Relaxed structures: CuGaSn

Films of CuGaSn were cut with (11-20) or (10-11) faces. Each has the bulk's composition, and bare surfaces. Indices refer to the conventional cell of the ordered crystal (R-3m). On the cubic axes of the simpler crystal in which Ga and Sn aren't told apart, (11-20) is of the type {110} and (10-11) is of the type {311}. The in-plane lattice was held at the bulk's, and all atoms relaxed.

CuGaSn (R-3m), relaxed in PBEsol:
{"group": "R-3m", "cell": {"a": 4.293, "c": 21.147}, "sites": [["Cu", "6c", 0, 0, 0.2454], ["Ga", "6c", 0, 0, 0.1291], ["Sn", "6c", 0, 0, 0.3797]]}

CuGaSn (R-3m), relaxed in r2SCAN+rVV10:
{"group": "R-3m", "cell": {"a": 4.292, "c": 21.091}, "sites": [["Cu", "6c", 0, 0, 0.2454], ["Ga", "6c", 0, 0, 0.129], ["Sn", "6c", 0, 0, 0.3798]]}

The (11-20) surface of CuGaSn (R-3m), 10.7 Å film, relaxed in r2SCAN:
30
Lattice="7.4945 -0.0029 0 -2.4778 7.045 0 0 0 21.5874" pbc="T T F"
Sn 6.125 0.932 6.293
Sn -1.108 6.11 6.293
Ga 3.666 2.617 6.545
Ga 1.351 4.425 6.545
Cu 1.334 1.731 6.604
Cu 3.683 5.312 6.604
Ga 2.59 0.841 8.594
Sn 0.041 2.651 8.623
Sn 4.976 4.391 8.623
Ga 2.427 6.201 8.594
Cu 4.917 1.721 8.678
Cu 0.1 5.321 8.678
Sn 6.147 0.817 10.794
Cu 1.314 1.807 10.794
Ga 3.664 2.594 10.794
Ga 1.352 4.448 10.794
Cu 3.702 5.235 10.794
Sn -1.13 6.225 10.794
Cu 4.917 1.721 12.909
Cu 0.1 5.321 12.909
Ga 2.59 0.841 12.993
Sn 0.041 2.651 12.965
Sn 4.976 4.391 12.965
Ga 2.427 6.201 12.993
Cu 1.334 1.731 14.983
Ga 3.666 2.617 15.042
Ga 1.351 4.425 15.042
Cu 3.683 5.312 14.983
Sn 6.125 0.932 15.295
Sn -1.108 6.11 15.295

The (11-20) surface of CuGaSn (R-3m), 10.7 Å film, relaxed in PBEsol:
30
Lattice="7.472 0.0004 0 -2.4673 7.015 0 0 0 21.5874" pbc="T T F"
Sn 6.121 0.922 6.334
Sn -1.117 6.094 6.334
Ga 3.655 2.62 6.544
Ga 1.349 4.395 6.544
Cu 1.325 1.736 6.607
Cu 3.68 5.28 6.607
Ga 2.574 0.854 8.607
Sn 0.047 2.641 8.641
Sn 4.957 4.374 8.641
Ga 2.431 6.161 8.607
Cu 4.903 1.714 8.682
Cu 0.102 5.301 8.682
Sn 6.131 0.815 10.794
Cu 1.313 1.801 10.794
Ga 3.656 2.581 10.794
Ga 1.348 4.434 10.794
Cu 3.691 5.214 10.794
Sn -1.126 6.201 10.794
Cu 4.903 1.714 12.906
Sn 0.047 2.641 12.947
Sn 4.957 4.374 12.947
Cu 0.102 5.301 12.906
Ga 2.574 0.854 12.981
Ga 2.431 6.161 12.981
Cu 1.325 1.736 14.98
Ga 3.655 2.62 15.043
Ga 1.349 4.395 15.043
Cu 3.68 5.28 14.98
Sn 6.121 0.922 15.253
Sn -1.117 6.094 15.253

The (11-20) surface of CuGaSn (R-3m), 10.7 Å film, relaxed in r2SCAN+rVV10:
30
Lattice="7.4539 -0.0055 0 -2.4668 7.0138 0 0 0 21.5874" pbc="T T F"
Sn 6.086 0.932 6.303
Sn -1.099 6.076 6.303
Cu 1.324 1.723 6.61
Ga 3.649 2.607 6.553
Ga 1.338 4.402 6.553
Cu 3.663 5.286 6.61
Ga 2.572 0.837 8.601
Sn 0.043 2.636 8.631
Sn 4.944 4.372 8.631
Ga 2.415 6.171 8.601
Cu 4.89 1.714 8.684
Cu 0.097 5.294 8.684
Sn 6.113 0.814 10.794
Cu 1.309 1.796 10.794
Ga 3.647 2.586 10.794
Ga 1.34 4.423 10.794
Cu 3.678 5.213 10.794
Sn -1.126 6.194 10.794
Cu 4.89 1.714 12.903
Cu 0.097 5.294 12.903
Ga 2.572 0.837 12.987
Sn 0.043 2.636 12.957
Sn 4.944 4.372 12.957
Ga 2.415 6.171 12.987
Cu 1.324 1.723 14.977
Ga 3.649 2.607 15.034
Ga 1.338 4.402 15.034
Cu 3.663 5.286 14.977
Sn 6.086 0.932 15.284
Sn -1.099 6.076 15.284

The (10-11) surface of CuGaSn (R-3m), 11.0 Å film, relaxed in r2SCAN:
18
Lattice="4.3117 0 0 -2.1558 7.1778 0 0 0 23.1053" pbc="T T F"
Sn 2.156 6.142 6.514
Cu 0 1.663 7.213
Ga 0 4.142 7.332
Ga 2.156 2.195 8.281
Cu 2.156 4.659 8.759
Sn 0 0.16 9.313
Sn 0 5.168 10.161
Cu 2.156 0.78 10.698
Ga 2.156 3.213 10.972
Ga 0 1.381 12.133
Cu 0 3.814 12.407
Sn 0 6.604 12.944
Sn 2.156 4.433 13.793
Cu 2.156 7.112 14.347
Ga 0 2.399 14.824
Ga 2.156 0.452 15.773
Cu 2.156 2.931 15.892
Sn 2.156 5.63 16.591

The (10-11) surface of CuGaSn (R-3m), 11.0 Å film, relaxed in PBEsol:
18
Lattice="4.2933 0 0 -2.1467 7.157 0 0 0 23.1053" pbc="T T F"
Sn 2.147 6.153 6.539
Cu 0 1.652 7.219
Ga 0 4.129 7.337
Ga 2.147 2.183 8.291
Cu 2.147 4.646 8.756
Sn 0 0.167 9.334
Sn 0 5.157 10.16
Cu 2.147 0.775 10.708
Ga 2.147 3.204 10.974
Ga 0 1.377 12.132
Cu 0 3.805 12.397
Sn 0 6.581 12.946
Sn 2.147 4.414 13.772
Cu 2.147 7.092 14.349
Ga 0 2.398 14.814
Ga 2.147 0.452 15.769
Cu 2.147 2.928 15.886
Sn 2.147 5.585 16.566

The (10-11) surface of CuGaSn (R-3m), 11.0 Å film, relaxed in r2SCAN+rVV10:
18
Lattice="4.2926 0 0 -2.1463 7.1383 0 0 0 23.1053" pbc="T T F"
Sn 2.146 6.108 6.527
Cu 0 1.648 7.215
Ga 0 4.117 7.344
Ga 2.146 2.174 8.296
Cu 2.146 4.632 8.769
Sn 0 0.163 9.319
Sn 0 5.141 10.166
Cu 2.146 0.777 10.7
Ga 2.146 3.199 10.978
Ga 0 1.37 12.128
Cu 0 3.792 12.405
Sn 0 6.566 12.939
Sn 2.146 4.405 13.787
Cu 2.146 7.075 14.336
Ga 0 2.394 14.809
Ga 2.146 0.451 15.761
Cu 2.146 2.921 15.89
Sn 2.146 5.599 16.579
